Relaxed structures: Bi2Te2S

In Bi2Te2S, one Te atom in 14 was replaced by As, Se or Sb. All runs used one cell of 35 atoms, in which the atoms and the lattice relaxed.

Bi2Te2S (R-3m), relaxed in r2SCAN+D3(BJ) (our DFT code):
{"group": "R-3m", "cell": {"a": 4.255, "c": 30.467}, "sites": [["Bi", "6c", 0, 0, 0.3902], ["S", "3a", 0, 0, 0], ["Te", "6c", 0, 0, 0.2183]]}

Bi2Te2S (R-3m), relaxed in HSE06+D3(BJ) (VASP):
{"group": "R-3m", "cell": {"a": 4.185, "c": 29.125}, "sites": [["Bi", "6c", 0, 0, 0.3918], ["S", "3a", 0, 0, 0], ["Te", "6c", 0, 0, 0.2142]]}

As substituting for Te in Bi2Te2S (R-3m), 1 in 14, relaxed in r2SCAN+D3(BJ) (our DFT code):
{"group": "R3", "cell": {"a": 11.216, "c": 30.102}, "sites": [["As", "3a", 0, 0, 0.6477], ["Bi", "3a", 0, 0, 0.0382], ["Bi", "3a", 0, 0, 0.8202], ["Bi", "9b", 0.0443, 0.8207, 0.7002], ["Bi", "9b", 0.0479, 0.8085, 0.4864], ["Bi", "9b", 0.1423, 0.4302, 0.8193], ["Bi", "9b", 0.1435, 0.4271, 0.038], ["S", "3a", 0, 0, 0.4282], ["S", "9b", 0.0515, 0.8158, 0.0966], ["S", "9b", 0.1401, 0.4252, 0.4291], ["Te", "3a", 0, 0, 0.2126], ["Te", "9b", 0.0463, 0.8094, 0.8789], ["Te", "9b", 0.0504, 0.8108, 0.3118], ["Te", "9b", 0.1423, 0.4276, 0.6452], ["Te", "9b", 0.1438, 0.4303, 0.2123]]}

As substituting for Te in Bi2Te2S (R-3m), 1 in 14, relaxed in rVV10 (our DFT code):
{"group": "R3", "cell": {"a": 11.439, "c": 29.98}, "sites": [["As", "3a", 0, 0, 0.0696], ["Bi", "3a", 0, 0, 0.677], ["Bi", "3a", 0, 0, 0.8932], ["Bi", "9b", 0.0453, 0.2367, 0.5607], ["Bi", "9b", 0.05, 0.2396, 0.344], ["Bi", "9b", 0.1416, 0.7144, 0.8937], ["Bi", "9b", 0.154, 0.7111, 0.6818], ["S", "3a", 0, 0, 0.2859], ["S", "9b", 0.0482, 0.2409, 0.9518], ["S", "9b", 0.1482, 0.7177, 0.2844], ["Te", "3a", 0, 0, 0.4994], ["Te", "9b", 0.0467, 0.2357, 0.1662], ["Te", "9b", 0.0479, 0.2388, 0.738], ["Te", "9b", 0.143, 0.7135, 0.4998], ["Te", "9b", 0.144, 0.7168, 0.0714]]}

As substituting for Te in Bi2Te2S (R-3m), 1 in 14, relaxed in r2SCAN+rVV10 (our DFT code):
{"group": "R3", "cell": {"a": 11.219, "c": 30.13}, "sites": [["As", "3a", 0, 0, 0.3524], ["Bi", "3a", 0, 0, 0.1799], ["Bi", "3a", 0, 0, 0.9618], ["Bi", "9b", 0.0455, 0.2365, 0.8474], ["Bi", "9b", 0.0499, 0.2396, 0.6287], ["Bi", "9b", 0.1418, 0.7145, 0.1803], ["Bi", "9b", 0.1541, 0.711, 0.9664], ["S", "3a", 0, 0, 0.5718], ["S", "9b", 0.0482, 0.2412, 0.2376], ["S", "9b", 0.149, 0.7181, 0.5701], ["Te", "3a", 0, 0, 0.7873], ["Te", "9b", 0.0468, 0.2363, 0.4543], ["Te", "9b", 0.0481, 0.2391, 0.0215], ["Te", "9b", 0.1427, 0.713, 0.7878], ["Te", "9b", 0.1441, 0.717, 0.3549]]}

As substituting for Te in Bi2Te2S (R-3m), 1 in 14, relaxed in HSE06+D3(BJ) (VASP):
{"group": "R3", "cell": {"a": 10.997, "c": 29.04}, "sites": [["As", "3a", 0, 0, 0.6429], ["Bi", "3a", 0, 0, 0.0376], ["Bi", "3a", 0, 0, 0.8205], ["Bi", "9b", 0.0441, 0.8204, 0.6988], ["Bi", "9b", 0.0463, 0.8078, 0.4876], ["Bi", "9b", 0.1414, 0.4293, 0.8208], ["Bi", "9b", 0.1437, 0.4272, 0.0368], ["S", "3a", 0, 0, 0.4285], ["S", "9b", 0.0483, 0.8112, 0.0964], ["S", "9b", 0.1402, 0.425, 0.4289], ["Te", "3a", 0, 0, 0.2161], ["Te", "9b", 0.0471, 0.8103, 0.882], ["Te", "9b", 0.0505, 0.8113, 0.3082], ["Te", "9b", 0.1427, 0.4288, 0.642], ["Te", "9b", 0.1447, 0.4317, 0.2165]]}

As substituting for Te in Bi2Te2S (R-3m), 1 in 14, relaxed in LDA (CP2K):
{"group": "R3", "cell": {"a": 11.133, "c": 29.052}, "sites": [["As", "3a", 0, 0, 0.6441], ["Bi", "3a", 0, 0, 0.0372], ["Bi", "3a", 0, 0, 0.8208], ["Bi", "9b", 0.0445, 0.821, 0.6994], ["Bi", "9b", 0.0474, 0.8081, 0.4872], ["Bi", "9b", 0.1414, 0.4299, 0.8203], ["Bi", "9b", 0.1441, 0.427, 0.037], ["S", "3a", 0, 0, 0.4285], ["S", "9b", 0.0491, 0.8126, 0.0963], ["S", "9b", 0.1409, 0.426, 0.4291], ["Te", "3a", 0, 0, 0.2157], ["Te", "9b", 0.0476, 0.8099, 0.882], ["Te", "9b", 0.0504, 0.8108, 0.3087], ["Te", "9b", 0.1424, 0.4278, 0.6421], ["Te", "9b", 0.1447, 0.4315, 0.2158]]}

Se substituting for Te in Bi2Te2S (R-3m), 1 in 14, relaxed in r2SCAN+D3(BJ) (our DFT code):
{"group": "R3", "cell": {"a": 11.225, "c": 30.412}, "sites": [["Bi", "3a", 0, 0, 0.0376], ["Bi", "3a", 0, 0, 0.819], ["Bi", "9b", 0.047, 0.8132, 0.7048], ["Bi", "9b", 0.0471, 0.8098, 0.4854], ["Bi", "9b", 0.1424, 0.4289, 0.8189], ["Bi", "9b", 0.1438, 0.428, 0.0376], ["S", "3a", 0, 0, 0.4284], ["S", "9b", 0.0441, 0.8074, 0.0946], ["S", "9b", 0.1419, 0.4277, 0.4285], ["Se", "3a", 0, 0, 0.6543], ["Te", "3a", 0, 0, 0.2107], ["Te", "9b", 0.0483, 0.8096, 0.8771], ["Te", "9b", 0.05, 0.8098, 0.3129], ["Te", "9b", 0.1422, 0.4267, 0.6461], ["Te", "9b", 0.144, 0.4303, 0.2108]]}

Se substituting for Te in Bi2Te2S (R-3m), 1 in 14, relaxed in rVV10 (our DFT code):
{"group": "R3", "cell": {"a": 11.441, "c": 30.168}, "sites": [["Bi", "3a", 0, 0, 0.6778], ["Bi", "3a", 0, 0, 0.8941], ["Bi", "9b", 0.0464, 0.2378, 0.5607], ["Bi", "9b", 0.0492, 0.2387, 0.3445], ["Bi", "9b", 0.143, 0.7138, 0.8943], ["Bi", "9b", 0.1468, 0.7136, 0.6776], ["S", "3a", 0, 0, 0.286], ["S", "9b", 0.0475, 0.239, 0.9524], ["S", "9b", 0.1404, 0.7105, 0.2863], ["Se", "3a", 0, 0, 0.0634], ["Te", "3a", 0, 0, 0.5008], ["Te", "9b", 0.0469, 0.2357, 0.1673], ["Te", "9b", 0.0487, 0.2398, 0.7376], ["Te", "9b", 0.143, 0.715, 0.5011], ["Te", "9b", 0.1432, 0.7166, 0.0708]]}

Se substituting for Te in Bi2Te2S (R-3m), 1 in 14, relaxed in r2SCAN+rVV10 (our DFT code):
{"group": "R3", "cell": {"a": 11.23, "c": 30.412}, "sites": [["Bi", "3a", 0, 0, 0.6766], ["Bi", "3a", 0, 0, 0.8953], ["Bi", "9b", 0.0467, 0.2377, 0.562], ["Bi", "9b", 0.0492, 0.2387, 0.3434], ["Bi", "9b", 0.1431, 0.7138, 0.8956], ["Bi", "9b", 0.1466, 0.7136, 0.6762], ["S", "3a", 0, 0, 0.2859], ["S", "9b", 0.0475, 0.239, 0.9525], ["S", "9b", 0.1407, 0.7108, 0.2863], ["Se", "3a", 0, 0, 0.0601], ["Te", "3a", 0, 0, 0.5035], ["Te", "9b", 0.047, 0.2363, 0.1701], ["Te", "9b", 0.0488, 0.24, 0.7349], ["Te", "9b", 0.143, 0.715, 0.5038], ["Te", "9b", 0.1432, 0.7166, 0.0682]]}

Se substituting for Te in Bi2Te2S (R-3m), 1 in 14, relaxed in HSE06+D3(BJ) (VASP):
{"group": "R3", "cell": {"a": 11.045, "c": 29.072}, "sites": [["Bi", "3a", 0, 0, 0.249], ["Bi", "3a", 0, 0, 0.4649], ["Bi", "9b", 0.047, 0.8134, 0.1315], ["Bi", "9b", 0.047, 0.8095, 0.9155], ["Bi", "9b", 0.1416, 0.429, 0.2493], ["Bi", "9b", 0.1439, 0.4279, 0.4647], ["S", "3a", 0, 0, 0.8569], ["S", "9b", 0.0434, 0.8068, 0.5232], ["S", "9b", 0.1418, 0.4277, 0.857], ["Se", "3a", 0, 0, 0.0783], ["Te", "3a", 0, 0, 0.6435], ["Te", "9b", 0.0485, 0.8098, 0.3097], ["Te", "9b", 0.0498, 0.8101, 0.7374], ["Te", "9b", 0.1424, 0.4273, 0.0706], ["Te", "9b", 0.1448, 0.4316, 0.6436]]}

Se substituting for Te in Bi2Te2S (R-3m), 1 in 14, relaxed in LDA (CP2K):
{"group": "R3", "cell": {"a": 11.15, "c": 29.206}, "sites": [["Bi", "3a", 0, 0, 0.0367], ["Bi", "3a", 0, 0, 0.82], ["Bi", "9b", 0.0469, 0.8136, 0.7035], ["Bi", "9b", 0.0471, 0.8094, 0.4864], ["Bi", "9b", 0.1417, 0.429, 0.8201], ["Bi", "9b", 0.1439, 0.4279, 0.0366], ["S", "3a", 0, 0, 0.4283], ["S", "9b", 0.0441, 0.8071, 0.0946], ["S", "9b", 0.1418, 0.4276, 0.4285], ["Se", "3a", 0, 0, 0.6502], ["Te", "3a", 0, 0, 0.2144], ["Te", "9b", 0.0484, 0.8097, 0.8807], ["Te", "9b", 0.0499, 0.8099, 0.3093], ["Te", "9b", 0.1423, 0.427, 0.6425], ["Te", "9b", 0.1445, 0.4311, 0.2144]]}

Sb substituting for Te in Bi2Te2S (R-3m), 1 in 14, relaxed in r2SCAN+D3(BJ) (our DFT code):
{"group": "R3", "cell": {"a": 11.251, "c": 30.131}, "sites": [["Bi", "3a", 0, 0, 0.6753], ["Bi", "3a", 0, 0, 0.895], ["Bi", "9b", 0.0471, 0.2371, 0.5618], ["Bi", "9b", 0.0475, 0.2388, 0.342], ["Bi", "9b", 0.1421, 0.7154, 0.8945], ["Bi", "9b", 0.1485, 0.7123, 0.6807], ["S", "3a", 0, 0, 0.2857], ["S", "9b", 0.0486, 0.2412, 0.9517], ["S", "9b", 0.149, 0.7188, 0.284], ["Sb", "3a", 0, 0, 0.0736], ["Te", "3a", 0, 0, 0.5021], ["Te", "9b", 0.0462, 0.2367, 0.735], ["Te", "9b", 0.0474, 0.2375, 0.1689], ["Te", "9b", 0.1433, 0.7126, 0.5025], ["Te", "9b", 0.1442, 0.7143, 0.0684]]}

Sb substituting for Te in Bi2Te2S (R-3m), 1 in 14, relaxed in rVV10 (our DFT code):
{"group": "R3", "cell": {"a": 11.476, "c": 30.013}, "sites": [["Bi", "3a", 0, 0, 0.1797], ["Bi", "3a", 0, 0, 0.9622], ["Bi", "9b", 0.0475, 0.2387, 0.6289], ["Bi", "9b", 0.0475, 0.2372, 0.8466], ["Bi", "9b", 0.142, 0.7151, 0.1793], ["Bi", "9b", 0.1482, 0.7126, 0.9671], ["S", "3a", 0, 0, 0.5712], ["S", "9b", 0.0484, 0.2405, 0.2375], ["S", "9b", 0.1486, 0.7185, 0.5697], ["Sb", "3a", 0, 0, 0.3613], ["Te", "3a", 0, 0, 0.7855], ["Te", "9b", 0.0463, 0.2369, 0.023], ["Te", "9b", 0.0474, 0.2374, 0.4523], ["Te", "9b", 0.1433, 0.7129, 0.7858], ["Te", "9b", 0.1438, 0.7143, 0.3565]]}

Sb substituting for Te in Bi2Te2S (R-3m), 1 in 14, relaxed in r2SCAN+rVV10 (our DFT code):
{"group": "R3", "cell": {"a": 11.257, "c": 30.144}, "sites": [["Bi", "3a", 0, 0, 0.2478], ["Bi", "3a", 0, 0, 0.4676], ["Bi", "9b", 0.0457, 0.8151, 0.1289], ["Bi", "9b", 0.0487, 0.8087, 0.915], ["Bi", "9b", 0.1422, 0.4279, 0.4676], ["Bi", "9b", 0.1434, 0.4296, 0.2477], ["S", "3a", 0, 0, 0.8572], ["S", "9b", 0.0519, 0.8154, 0.5255], ["S", "9b", 0.1408, 0.4256, 0.8578], ["Sb", "3a", 0, 0, 0.0692], ["Te", "3a", 0, 0, 0.6408], ["Te", "9b", 0.046, 0.81, 0.3071], ["Te", "9b", 0.0476, 0.8109, 0.741], ["Te", "9b", 0.1428, 0.4299, 0.0745], ["Te", "9b", 0.1432, 0.4291, 0.6407]]}

Sb substituting for Te in Bi2Te2S (R-3m), 1 in 14, relaxed in HSE06+D3(BJ) (VASP):
{"group": "R3", "cell": {"a": 11.044, "c": 28.975}, "sites": [["Bi", "3a", 0, 0, 0.1797], ["Bi", "3a", 0, 0, 0.9625], ["Bi", "9b", 0.0475, 0.2373, 0.8462], ["Bi", "9b", 0.0479, 0.2389, 0.6292], ["Bi", "9b", 0.1422, 0.7149, 0.1789], ["Bi", "9b", 0.1483, 0.7123, 0.9673], ["S", "3a", 0, 0, 0.5711], ["S", "9b", 0.0485, 0.2404, 0.2375], ["S", "9b", 0.1463, 0.7168, 0.5699], ["Sb", "3a", 0, 0, 0.3635], ["Te", "3a", 0, 0, 0.7843], ["Te", "9b", 0.0461, 0.2368, 0.0244], ["Te", "9b", 0.0477, 0.2375, 0.4506], ["Te", "9b", 0.1437, 0.7136, 0.7846], ["Te", "9b", 0.1442, 0.7144, 0.3578]]}

Sb substituting for Te in Bi2Te2S (R-3m), 1 in 14, relaxed in LDA (CP2K):
{"group": "R3", "cell": {"a": 11.171, "c": 29.085}, "sites": [["Bi", "3a", 0, 0, 0.1058], ["Bi", "3a", 0, 0, 0.3235], ["Bi", "9b", 0.046, 0.8149, 0.9858], ["Bi", "9b", 0.0481, 0.8087, 0.773], ["Bi", "9b", 0.1425, 0.428, 0.3234], ["Bi", "9b", 0.1433, 0.4293, 0.1057], ["S", "3a", 0, 0, 0.7146], ["S", "9b", 0.0501, 0.8132, 0.3824], ["S", "9b", 0.1414, 0.4266, 0.7149], ["Sb", "3a", 0, 0, 0.9242], ["Te", "3a", 0, 0, 0.5009], ["Te", "9b", 0.047, 0.8102, 0.1673], ["Te", "9b", 0.0478, 0.8104, 0.5951], ["Te", "9b", 0.1428, 0.4295, 0.9285], ["Te", "9b", 0.1435, 0.4295, 0.5011]]}
